Relaxed structures: GeBr4

Biaxial strain was applied to GeBr4 in the (001) plane. Positive strain is tensile. The atoms and the rest of the lattice relaxed, so that the only stress is the imposed one.

GeBr4 (P21/c), relaxed in r2SCAN+D3(BJ) (VASP):
{"group": "P2_1/c", "cell": {"a": 10.13, "b": 6.744, "c": 10.251, "beta": 102.21}, "sites": [["Br", "4e", 0.0746, 0.5821, 0.6976], ["Br", "4e", 0.1914, 0.1045, 0.5803], ["Br", "4e", 0.3057, 0.5849, 0.4601], ["Br", "4e", 0.4336, 0.072, 0.3123], ["Ge", "4e", 0.2519, 0.0759, 0.1374]]}

GeBr4 (P21/c), relaxed in rev-vdW-DF2 (Quantum ESPRESSO):
{"group": "P2_1/c", "cell": {"a": 10.12, "b": 6.754, "c": 10.255, "beta": 101.99}, "sites": [["Br", "4e", 0.0732, 0.5837, 0.6983], ["Br", "4e", 0.1911, 0.1028, 0.5794], ["Br", "4e", 0.3068, 0.5872, 0.4583], ["Br", "4e", 0.4356, 0.072, 0.3129], ["Ge", "4e", 0.2523, 0.0753, 0.1371]]}

GeBr4 (P21/c), relaxed in LDA (CP2K):
{"group": "P2_1/c", "cell": {"a": 9.719, "b": 6.515, "c": 9.87, "beta": 101.61}, "sites": [["Br", "4e", 0.0692, 0.5854, 0.6993], ["Br", "4e", 0.19, 0.0943, 0.5752], ["Br", "4e", 0.3096, 0.5915, 0.4525], ["Br", "4e", 0.4408, 0.0755, 0.3149], ["Ge", "4e", 0.2532, 0.0768, 0.1352]]}

GeBr4 (P21/c), +1.5% biaxial strain in the (001) plane, relaxed in r2SCAN+D3(BJ) (VASP):
{"group": "P2_1/c", "cell": {"a": 10.284, "b": 6.845, "c": 10.18, "beta": 102.47}, "sites": [["Br", "4e", 0.0773, 0.5812, 0.6986], ["Br", "4e", 0.1911, 0.11, 0.5806], ["Br", "4e", 0.3046, 0.5833, 0.4597], ["Br", "4e", 0.4322, 0.0721, 0.3136], ["Ge", "4e", 0.2515, 0.0752, 0.138]]}

GeBr4 (P21/c), +1.5% biaxial strain in the (001) plane, relaxed in rev-vdW-DF2 (Quantum ESPRESSO):
{"group": "P2_1/c", "cell": {"a": 10.271, "b": 6.855, "c": 10.176, "beta": 102.27}, "sites": [["Br", "4e", 0.0765, 0.5822, 0.6998], ["Br", "4e", 0.1909, 0.1079, 0.58], ["Br", "4e", 0.3057, 0.5848, 0.458], ["Br", "4e", 0.435, 0.0729, 0.3145], ["Ge", "4e", 0.2525, 0.0752, 0.1382]]}

GeBr4 (P21/c), +1.5% biaxial strain in the (001) plane, relaxed in LDA (CP2K):
{"group": "P2_1/c", "cell": {"a": 9.866, "b": 6.612, "c": 9.777, "beta": 101.87}, "sites": [["Br", "4e", 0.0723, 0.584, 0.7009], ["Br", "4e", 0.19, 0.0996, 0.576], ["Br", "4e", 0.3088, 0.5892, 0.4522], ["Br", "4e", 0.4402, 0.0758, 0.3169], ["Ge", "4e", 0.2534, 0.0764, 0.1365]]}

GeBr4 (P21/c), +3% biaxial strain in the (001) plane, relaxed in r2SCAN+D3(BJ) (VASP):
{"group": "P2_1/c", "cell": {"a": 10.436, "b": 6.946, "c": 10.107, "beta": 102.66}, "sites": [["Br", "4e", 0.0809, 0.582, 0.6999], ["Br", "4e", 0.1914, 0.1171, 0.5813], ["Br", "4e", 0.3045, 0.5827, 0.4596], ["Br", "4e", 0.4316, 0.0713, 0.3156], ["Ge", "4e", 0.2524, 0.073, 0.1392]]}

GeBr4 (P21/c), +3% biaxial strain in the (001) plane, relaxed in rev-vdW-DF2 (Quantum ESPRESSO):
{"group": "P2_1/c", "cell": {"a": 10.423, "b": 6.956, "c": 10.107, "beta": 102.51}, "sites": [["Br", "4e", 0.0796, 0.5817, 0.7012], ["Br", "4e", 0.1904, 0.1136, 0.5805], ["Br", "4e", 0.3049, 0.5831, 0.458], ["Br", "4e", 0.4338, 0.0736, 0.3162], ["Ge", "4e", 0.2525, 0.0744, 0.1392]]}

GeBr4 (P21/c), +3% biaxial strain in the (001) plane, relaxed in LDA (CP2K):
{"group": "P2_1/c", "cell": {"a": 10.012, "b": 6.709, "c": 9.689, "beta": 102.02}, "sites": [["Br", "4e", 0.0754, 0.5839, 0.7022], ["Br", "4e", 0.1895, 0.1058, 0.5765], ["Br", "4e", 0.3084, 0.5876, 0.4517], ["Br", "4e", 0.439, 0.0763, 0.3187], ["Ge", "4e", 0.2535, 0.0753, 0.1375]]}

GeBr4 (P21/c), +4.5% biaxial strain in the (001) plane, relaxed in r2SCAN+D3(BJ) (VASP):
{"group": "P2_1/c", "cell": {"a": 10.588, "b": 7.047, "c": 10.041, "beta": 102.92}, "sites": [["Br", "4e", 0.0839, 0.5809, 0.7011], ["Br", "4e", 0.1907, 0.1219, 0.5813], ["Br", "4e", 0.3036, 0.5803, 0.4595], ["Br", "4e", 0.4303, 0.0731, 0.3172], ["Ge", "4e", 0.2523, 0.0733, 0.1401]]}

GeBr4 (P21/c), +4.5% biaxial strain in the (001) plane, relaxed in rev-vdW-DF2 (Quantum ESPRESSO):
{"group": "P2_1/c", "cell": {"a": 10.575, "b": 7.057, "c": 10.037, "beta": 102.68}, "sites": [["Br", "4e", 0.0825, 0.5819, 0.7022], ["Br", "4e", 0.1897, 0.1199, 0.5804], ["Br", "4e", 0.3044, 0.582, 0.4577], ["Br", "4e", 0.4323, 0.0742, 0.3176], ["Ge", "4e", 0.2524, 0.0733, 0.1398]]}

GeBr4 (P21/c), +4.5% biaxial strain in the (001) plane, relaxed in LDA (CP2K):
{"group": "P2_1/c", "cell": {"a": 10.158, "b": 6.807, "c": 9.598, "beta": 102.07}, "sites": [["Br", "4e", 0.0784, 0.5849, 0.7036], ["Br", "4e", 0.1884, 0.1127, 0.5765], ["Br", "4e", 0.3085, 0.5864, 0.4513], ["Br", "4e", 0.4372, 0.077, 0.3205], ["Ge", "4e", 0.2534, 0.0737, 0.1383]]}

GeBr4 (P21/c), +4.5% biaxial strain in the (001) plane, other dimensions held, relaxed in r2SCAN+D3(BJ) (VASP):
{"group": "P2_1/c", "cell": {"a": 10.589, "b": 7.047, "c": 10.274, "beta": 102.75}, "sites": [["Br", "4e", 0.0832, 0.5794, 0.7017], ["Br", "4e", 0.1926, 0.1212, 0.5846], ["Br", "4e", 0.3025, 0.5805, 0.4643], ["Br", "4e", 0.4292, 0.0707, 0.3151], ["Ge", "4e", 0.2521, 0.073, 0.1416]]}

GeBr4 (P21/c), +4.5% biaxial strain in the (001) plane, other dimensions held, relaxed in rev-vdW-DF2 (Quantum ESPRESSO):
{"group": "P2_1/c", "cell": {"a": 10.575, "b": 7.057, "c": 10.275, "beta": 102.51}, "sites": [["Br", "4e", 0.0821, 0.5801, 0.7024], ["Br", "4e", 0.1918, 0.1189, 0.583], ["Br", "4e", 0.3032, 0.5819, 0.4618], ["Br", "4e", 0.4314, 0.0721, 0.3146], ["Ge", "4e", 0.2524, 0.0733, 0.1407]]}

GeBr4 (P21/c), +4.5% biaxial strain in the (001) plane, other dimensions held, relaxed in LDA (CP2K):
{"group": "P2_1/c", "cell": {"a": 10.158, "b": 6.807, "c": 9.89, "beta": 102.16}, "sites": [["Br", "4e", 0.0774, 0.5805, 0.7057], ["Br", "4e", 0.1922, 0.1111, 0.5811], ["Br", "4e", 0.3051, 0.5876, 0.4583], ["Br", "4e", 0.4368, 0.073, 0.3186], ["Ge", "4e", 0.2533, 0.0738, 0.1412]]}
